Relaxed structures: Y3NiAl3

One point defect at a time was put into Y3NiAl3: Al vacancy (next to 2 Al and 3 Ni); Ni interstitial. The perfect cell has 28 atoms. Its lattice was held, and the atoms relaxed.

Y3NiAl3 (P-1), relaxed in r2SCAN:
{"group": "P-1", "cell": {"a": 3.909, "b": 5.954, "c": 14.389, "alpha": 83.26, "beta": 82.19, "gamma": 70.84}, "sites": [["Al", "2i", 0.3158, 0.8304, 0.5378], ["Al", "2i", 0.4002, 0.1228, 0.0769], ["Al", "2i", 0.4727, 0.8217, 0.2331], ["Ni", "2i", 0.2814, 0.0596, 0.3779], ["Y", "2i", 0.0187, 0.3502, 0.6121], ["Y", "2i", 0.119, 0.6832, 0.0788], ["Y", "2i", 0.2426, 0.756, 0.7591]]}

Y3NiAl3 (P-1), relaxed in PBEsol (doubtful: it relaxed to a cell whose proportions differ from the given one's by over 8%):
{"group": "P-1", "cell": {"a": 3.667, "b": 5.957, "c": 14.698, "alpha": 82.44, "beta": 82.83, "gamma": 72.07}, "sites": [["Al", "2i", 0.3155, 0.8301, 0.5388], ["Al", "2i", 0.4032, 0.1168, 0.077], ["Al", "2i", 0.4807, 0.8089, 0.2294], ["Ni", "2i", 0.3, 0.0276, 0.3729], ["Y", "2i", 0.0145, 0.3583, 0.6121], ["Y", "2i", 0.1274, 0.6669, 0.0779], ["Y", "2i", 0.2412, 0.7599, 0.7576]]}

Y3NiAl3 (P-1), relaxed in r2SCAN+rVV10:
{"group": "P-1", "cell": {"a": 3.816, "b": 5.962, "c": 14.521, "alpha": 92.12, "beta": 97.55, "gamma": 108.66}, "sites": [["Al", "2i", 0.1465, 0.8312, 0.4619], ["Al", "2i", 0.2929, 0.8178, 0.768], ["Al", "2i", 0.4782, 0.8793, 0.0771], ["Ni", "2i", 0.3367, 0.0494, 0.6238], ["Y", "2i", 0.0016, 0.2446, 0.7587], ["Y", "2i", 0.2005, 0.3223, 0.0785], ["Y", "2i", 0.3704, 0.3527, 0.3884]]}

A neutral Al vacancy (next to 2 Al and 3 Ni) in Y3NiAl3 (P-1), 28-atom cell, relaxed in r2SCAN:
27
Lattice="-5.6241 1.9546 0.0523 0 7.8183 0 -1.2395 -1.9546 -14.2014" pbc="T T T"
Al -6.052 5.938 -13.058
Y -2.926 5.877 -13.098
Al -6.031 1.876 -13.046
Y -2.871 1.94 -12.992
Al -1.886 -0.099 -10.859
Al -1.922 3.993 -10.881
Y -5.203 3.924 -10.713
Y -5.126 7.781 -10.626
Ni -6.024 1.914 -8.737
Y -2.644 1.973 -8.737
Ni -6.068 5.881 -8.69
Y -2.586 5.834 -8.609
Al -5.24 3.892 -7.605
Al -1.596 0.053 -6.547
Al -1.699 3.847 -6.515
Y -4.279 5.991 -5.636
Y -4.242 1.877 -5.535
Ni -0.788 1.974 -5.361
Ni -0.956 5.847 -5.389
Y -1.708 3.938 -3.417
Y -1.678 7.803 -3.448
Al -4.908 3.985 -3.32
Al -4.903 7.765 -3.281
Y -3.936 1.975 -1.158
Al -0.777 1.979 -1.097
Al -0.778 5.851 -1.082
Y -3.929 5.848 -1.038

A neutral Al vacancy (next to 2 Al and 3 Ni) in Y3NiAl3 (P-1), 28-atom cell, relaxed in PBEsol (doubtful: it relaxed to a cell whose proportions differ from the given one's by over 8%):
27
Lattice="-5.6677 1.8334 -0.0106 0 7.3337 0 -1.4108 -1.8334 -14.5147" pbc="T T T"
Y -3.203 5.517 -13.5
Al -6.266 1.72 -13.39
Al -6.295 5.605 -13.409
Y -3.125 1.825 -13.234
Al -2.113 -0.207 -11.163
Al -2.164 3.869 -11.181
Y -5.453 3.675 -10.976
Y -5.278 7.298 -10.939
Ni -6.344 1.766 -9.081
Ni -6.387 5.549 -9.075
Y -2.833 1.849 -8.985
Y -2.84 5.486 -8.797
Al -5.452 3.656 -7.859
Al -1.663 0.057 -6.688
Al -1.65 3.617 -6.712
Y -4.303 1.805 -5.67
Y -4.254 5.551 -5.746
Ni -0.669 1.847 -5.403
Ni -0.841 5.496 -5.407
Y -1.748 3.684 -3.579
Y -1.665 -0.008 -3.495
Al -4.908 3.793 -3.365
Al -4.88 7.219 -3.353
Y -3.926 1.851 -1.224
Al -0.776 1.991 -1.117
Al -0.754 5.351 -1.112
Y -3.841 5.478 -1.062

A neutral Al vacancy (next to 2 Al and 3 Ni) in Y3NiAl3 (P-1), 28-atom cell, relaxed in r2SCAN+rVV10:
27
Lattice="-5.6486 1.9079 0.0329 0 7.6316 0 -1.295 -1.9079 -14.3363" pbc="T T T"
Y -3.029 5.736 -13.268
Al -6.119 1.816 -13.185
Al -6.146 5.81 -13.2
Y -2.959 1.896 -13.096
Al -1.959 -0.145 -10.982
Al -2.005 3.949 -11.001
Y -5.296 3.832 -10.814
Y -5.172 7.594 -10.761
Ni -6.134 1.85 -8.87
Y -2.722 1.923 -8.841
Ni -6.18 5.764 -8.842
Y -2.668 5.701 -8.674
Al -5.345 3.805 -7.706
Al -1.622 0.066 -6.605
Al -1.661 3.743 -6.598
Y -4.27 5.817 -5.683
Y -4.278 1.851 -5.6
Ni -0.731 1.922 -5.373
Ni -0.925 5.711 -5.414
Y -1.721 3.839 -3.482
Y -1.683 7.619 -3.469
Al -4.911 3.903 -3.334
Al -4.905 7.562 -3.315
Y -3.934 1.927 -1.179
Al -0.773 1.973 -1.107
Al -0.771 5.668 -1.098
Y -3.906 5.709 -1.048

A neutral Ni interstitial in Y3NiAl3 (P-1), 28-atom cell, relaxed in r2SCAN:
29
Lattice="-5.6241 1.9546 0.0523 0 7.8183 0 -1.2395 -1.9546 -14.2014" pbc="T T T"
Y -2.78 1.864 -13.088
Al -5.961 1.686 -12.995
Al -6.01 5.965 -13.003
Y -2.936 5.806 -12.886
Al -1.862 -0.042 -10.831
Y -5.135 3.844 -10.762
Al -1.891 3.808 -10.835
Y -5.127 7.729 -10.626
Ni -6.029 1.898 -8.772
Ni -6.005 5.787 -8.773
Y -2.745 5.801 -8.702
Y -2.741 1.879 -8.636
Al -5.344 3.821 -7.579
Al -5.356 7.78 -7.578
Al -1.533 3.855 -6.651
Al -1.568 -0.074 -6.569
Y -4.201 5.841 -5.571
Y -4.258 1.849 -5.368
Ni -0.9 1.894 -5.384
Ni -0.809 5.805 -5.377
Y -2.025 3.927 -3.712
Y -1.675 7.713 -3.437
Al -5.147 4.12 -3.21
Al -5.022 7.488 -3.156
Ni -0.779 3.845 -1.653
Y -3.77 1.928 -1.189
Al -0.712 1.591 -0.962
Al -0.708 6.087 -0.964
Y -3.816 5.736 -0.904

A neutral Ni interstitial in Y3NiAl3 (P-1), 28-atom cell, relaxed in PBEsol (doubtful: it relaxed to a cell whose proportions differ from the given one's by over 8%):
29
Lattice="-5.6677 1.8334 -0.0106 0 7.3337 0 -1.4108 -1.8334 -14.5147" pbc="T T T"
Y -3.015 1.743 -13.485
Al -6.168 1.48 -13.342
Al -6.249 5.69 -13.336
Y -3.228 5.459 -13.134
Al -2.107 0.079 -11.152
Al -2.091 3.456 -11.138
Y -5.28 3.576 -11.046
Y -5.343 7.267 -10.864
Ni -6.419 1.797 -9.105
Ni -6.3 5.406 -9.063
Y -2.909 5.444 -8.976
Y -2.886 1.772 -8.784
Al -5.462 3.533 -7.802
Al -5.466 7.34 -7.813
Al -1.634 3.661 -6.778
Al -1.675 -0.103 -6.692
Y -4.254 5.443 -5.795
Y -4.271 1.759 -5.489
Ni -0.818 1.787 -5.455
Ni -0.675 5.445 -5.413
Y -2.054 3.711 -3.792
Y -1.704 7.249 -3.566
Al -5.149 3.927 -3.295
Al -5.012 6.96 -3.257
Ni -0.832 3.592 -1.704
Y -3.676 1.785 -1.283
Al -0.653 1.36 -0.977
Al -0.704 5.82 -0.987
Y -3.834 5.398 -0.948

A neutral Ni interstitial in Y3NiAl3 (P-1), 28-atom cell, relaxed in r2SCAN+rVV10:
29
Lattice="-5.6486 1.9079 0.0329 0 7.6316 0 -1.295 -1.9079 -14.3363" pbc="T T T"
Y -2.854 1.814 -13.247
Al -6.036 1.582 -13.138
Al -6.105 5.88 -13.14
Y -3.049 5.674 -13.001
Al -1.936 -0.025 -10.964
Al -1.963 3.7 -10.962
Y -5.193 3.748 -10.888
Y -5.19 7.546 -10.716
Ni -6.165 1.859 -8.902
Ni -6.121 5.64 -8.886
Y -2.797 5.665 -8.793
Y -2.786 1.834 -8.709
Al -5.392 3.717 -7.671
Al -5.41 7.605 -7.666
Al -1.568 3.772 -6.704
Al -1.589 -0.076 -6.622
Y -4.222 5.69 -5.665
Y -4.269 1.817 -5.425
Ni -0.864 1.859 -5.415
Ni -0.767 5.662 -5.399
Y -2.048 3.847 -3.74
Y -1.69 7.534 -3.493
Al -5.158 4.063 -3.241
Al -5.028 7.268 -3.196
Ni -0.811 3.746 -1.669
Y -3.732 1.873 -1.236
Al -0.684 1.493 -0.974
Al -0.706 5.988 -0.979
Y -3.835 5.603 -0.906
